Orthorhombic Sc5Al2InN8 from first principles

This crystal was built from Sc5Al3N8 (Cmm2; itself made from ScN by substitution) by replacing 33.3% of the Al by In in an ordered pattern.

We optimised the atoms and lattice with plane-wave PBEsol in VASP, keeping the symmetry. We then ran the hybrid B3LYP (VASP) on the result. For comparison we relaxed it with the machine-learned potential PET-MAD-S 1.6+D3(BJ).

Computing times, on virtual CPUs of a shared server
Method | k-points | One run
PBEsol (VASP) | 5×5×4 | 4.5 min on 1 CPU
r2SCAN (VASP) | 5×5×4 | 4.9 min on 2 CPUs
B3LYP (VASP) | 3×3×2 | 7.5 min on 8 CPUs
PET-MAD-S 1.6+D3(BJ) | n/a | under 1 s on 1 CPU
One run is the wall time to compute the 16-atom cell from scratch, at fixed geometry with those k-points, plus any analysis of its bands, orbitals and charges, which differs between methods.

The B3LYP k-mesh misses a band edge, which was reached by a step of 0.49 eV along the PBEsol bands.

Property | PBEsol | B3LYP | PET-MAD-S 1.6+D3(BJ)
Band gap (eV) | 0.90 | 2.61 | n/a
Formation energy (eV/atom) | −1.528 | n/a | −1.743
Volume per atom (Å³) | 10.73 | n/a | 10.65
Harmonic-mean hole mass (m_e) | 0.49 | n/a | n/a

In PBEsol the gap is nearly direct; the valence edge is mainly N p; the conduction edge is mainly Sc d.

At 0 K, PET-MAD-S 1.6+D3(BJ) finds it unstable, with imaginary vibration at the zone centre (down to 99i cm⁻¹). Its PBEsol energy of mixing from Sc5Al3N8 and Sc5In3N8 in the Cmm2 structure is +32 meV/atom.

{"space_group": "Cmm2 (No. 35)", "abc_angstrom": [6.221, 8.885, 6.214], "angles": [90, 90, 90], "sites": [["N", "4d", 0.244, 0, 0.991], ["N", "4e", 0, 0.2448, 0.2697], ["N", "4d", 0.2454, 0, 0.5034], ["N", "4e", 0, 0.2517, 0.7374], ["In", "2b", 0, 0.5, 0.2498], ["Al", "4c", 0.25, 0.25, 0.5038], ["Sc", "4c", 0.25, 0.25, 0.9993], ["Sc", "2b", 0, 0.5, 0.74], ["Sc", "2a", 0, 0, 0.256], ["Sc", "2a", 0, 0, 0.7449]]}